Mg3Ge2ZnO6 (Pm)

Mg3Ge2ZnO6 was built from Mg3Sn2ZnO6 (Pm; itself made from SnO by substitution) by replacing Sn by Ge.

Structure relaxed by rVV10 in our DFT code. Also run on that structure: the hybrid HSE06 (our DFT code). Relaxed separately: r2SCAN+rVV10 (our DFT code).

Computing times, on virtual CPUs of a shared AMD EPYC server
Method | k-points | One run
rVV10 (our DFT code) | 9×8×3 | 85 s on 1 CPU
r2SCAN+rVV10 (our DFT code) | 9×8×3 | 62 s on 1 CPU
HSE06 (our DFT code) | 9×8×3 | 1.6 min on 6 CPUs
HSE06 (VASP) | 10×8×4 | not given
HSE06+BSE (VASP) | 7×6×3 | not given
One run is the wall time to compute the 12-atom cell from scratch, at fixed geometry with those k-points, plus any analysis of its bands, orbitals and charges, which differs between methods. HSE06 (VASP) takes its exact exchange from every second k-point along each axis. The time of a method with +BSE in its name includes its semilocal bands and screening, but not the run whose gap it borrows.

A machine-learned potential finds that this structure, once disturbed, distorts and gains at least 16 meV per atom. The geometry comes from the rVV10 functional, which tends to make lattice constants too large, by up to about 3%.

Monoclinic, Pm (No. 6), with a = 3.752 Å, b = 4.217 Å, c = 9.464 Å, β = 90.3°
O 1b (0.082, 1/2, 0.215), 1a (0.138, 0, 0.001), 1b (0.587, 1/2, 0.526), 1a (0.575, 0, 0.311), 1b (0.042, 1/2, 0.830), 1a (0.082, 0, 0.617)
Mg 1b (0.582, 1/2, 0.309), 1a (0.581, 0, 0.526), 1b (0.094, 1/2, 0.618)
Zn 1a (0.063, 0, 0.215)
Ge 1b (0.334, 1/2, 0.997), 1a (0.840, 0, 0.835)

Property | Method and value
Band gap (eV) | rVV10 gives 2.03, HSE06 gives 3.25, r2SCAN+rVV10 gives 2.44
Formation energy (eV/atom) | rVV10 gives −2.027, r2SCAN+rVV10 gives −2.045
Volume per atom (Å³) | rVV10 gives 12.48, r2SCAN+rVV10 gives 11.81
Harmonic-mean electron mass (m_e) | rVV10 gives 0.596, HSE06 gives 0.565, r2SCAN+rVV10 gives 0.488
Harmonic-mean hole mass (m_e) | rVV10 gives 2.38, HSE06 gives 2.30, r2SCAN+rVV10 gives 2.56

In rVV10 the gap is indirect; the valence edge is mainly O p and Ge s. Excitons were added by the Bethe-Salpeter equation (HSE06+BSE, in VASP), on r2SCAN bands moved rigidly to the gap of HSE06. The equation's k-mesh and limited bands can put its refractive index 5% off, or 10% near the absorption edge. HSE06's gap is often 1 to 3 eV too narrow in a wide-gap crystal, and about 1 eV in a thin film, which puts the excitons too low by as much, and an index up to 15% too high. In HSE06+BSE, the mean refractive index at 589 nm is 2.33.

At 0 K, rVV10 finds it unstable, with imaginary vibration at the zone centre (down to 202i cm⁻¹).